Computed properties of Y3PdAg2 (P-3m1)

This crystal was derived from Y3PdZn2 (P-3m1) by replacing Zn by Ag.

How was it computed?
r2SCAN: meta-GGA DFT (our DFT code), gave the structure
HSE06: hybrid DFT (our DFT code), relaxed for itself
PBEsol: plane-wave DFT (our DFT code), relaxed for itself
PET-OMAD-S: machine-learned potential, relaxed for itself

Computing times, on virtual CPUs of a shared AMD EPYC server
Method | k-points | One run
r2SCAN (our DFT code) | 8×8×6 | 43 s on 1 CPU
PBEsol (our DFT code) | 8×8×6 | 24 s on 1 CPU
r2SCAN+SOC (our DFT code) | 8×8×6 | 40 s on 2 CPUs
OFR2 (VASP) | 8×8×6 | not given
HSE06 (our DFT code) | 7×7×5 | 39 s on 4 CPUs
HSE12s (our DFT code) | 7×7×5 | 42 s on 4 CPUs
PET-OMAD-S | n/a | under 1 s on 1 CPU
One run is the wall time to compute the 6-atom cell from scratch, at fixed geometry with those k-points, plus any analysis of its bands, orbitals and charges, which differs between methods.

HSE06 tends to make a metal's bands too wide and its moments too large, so a GGA is often nearer to measurement. The density of states is a broadened average over interpolated bands, and can be 20% or more from the value at the Fermi level itself.

What does the calculation predict?
Property | Method and value
Formation energy (eV/atom) | r2SCAN gives −0.525, HSE06 gives −0.565, PBEsol gives −0.512, PET-OMAD-S gives −0.517
Volume per atom (Å³) | r2SCAN gives 22.96, HSE06 gives 23.29, PBEsol gives 22.20, PET-OMAD-S gives 22.12
Bulk modulus (GPa) | HSE06 gives 74, PBEsol gives 84, PET-OMAD-S gives 78
Density of states at E_F (states/eV per atom) | r2SCAN gives 0.63, HSE06 gives 0.53, PBEsol gives 0.67
Shear modulus (GPa) | PBEsol gives 32, PET-OMAD-S gives 30
Debye temperature from elasticity (K) | PBEsol gives 249, PET-OMAD-S gives 239
Highest phonon at Γ (cm⁻¹) | r2SCAN gives 153, HSE06 gives 153, PBEsol gives 155, PET-OMAD-S gives 158

It has no band gap in r2SCAN, and the states at the Fermi level are mainly Y d. It has none in HSE06 or HSE12s either.

What is known of its stability?
At 0 K, r2SCAN finds no imaginary vibration at the zone centre.

Where are the atoms?
The crystal is trigonal (P-3m1). Its primitive cell in extended XYZ format, in Å:
6
Lattice="5.0608 0 0 -2.5304 4.3828 0 0 0 6.2103" pbc="T T T"
Ag 0 2.922 5.257
Ag 2.53 1.461 0.954
Y 0 0 0
Y 0 2.922 2.143
Y 2.53 1.461 4.068
Pd 0 0 3.105